Sn2Cd2SeTe3 (R-3m)

This crystal was modelled from Pb2Hg2SeTe3 (R-3m; itself made from PbTe by substitution) by replacing Pb by Sn, then replacing Hg by Cd.

Method
Structure relaxed by r2SCAN in the program VASP. Relaxed separately: PBEsol (VASP) and the machine-learned potential PET-OMAD-S.

Computing times, on virtual CPUs of a shared Intel Xeon server
Method | k-points | One run
r2SCAN (VASP) | 10×10×10 | 3.7 min on 16 CPUs
PBEsol (VASP) | 10×10×10 | 3.4 min on 4 CPUs
MS-B86bl (VASP) | 10×10×10 | 3.9 min on 6 CPUs
HSE06 (VASP) | 8×8×8 | 1.9 h on 16 CPUs
PET-OMAD-S | n/a | under 1 s on 1 CPU
One run is the wall time to compute the 8-atom cell from scratch, at fixed geometry with those k-points, plus any analysis of its bands, orbitals and charges, which differs between methods. HSE06 (VASP) takes its exact exchange from every second k-point along each axis.

A machine-learned potential finds that this structure, once disturbed, distorts and gains at least 13 meV per atom. The density of states is a broadened average over interpolated bands, and can be 20% or more from the value at the Fermi level itself.

Structure
The crystal is trigonal (R-3m). Its primitive cell in POSCAR format:
Sn2Cd2SeTe3
1.0
-4.338 0 0
2.169 -3.7568 0
2.169 1.2523 14.1248
Se Te Cd Sn
1 3 2 2
Direct
0 0 0
0.5125 0.2562 0.7687
0 0.5 0.5
0.4875 0.7438 0.2313
0.2612 0.6306 0.8918
0.7388 0.3694 0.1082
0.7566 0.8783 0.635
0.2434 0.1217 0.365

Stability
At 0 K, PET-OMAD-S finds no imaginary vibration in a supercell of 32 atoms.

Properties
Method | Formation energy (eV/atom) | Volume per atom (Å³) | Bulk modulus (GPa) | Density of states at E_F (states/eV per atom)
r2SCAN | −0.372 | 28.77 | n/a | 0.12
PBEsol | −0.314 | 27.71 | n/a | 0.17
PET-OMAD-S | −0.316 | 27.59 | 50 | n/a

It has no band gap in r2SCAN. It has none in HSE06 either.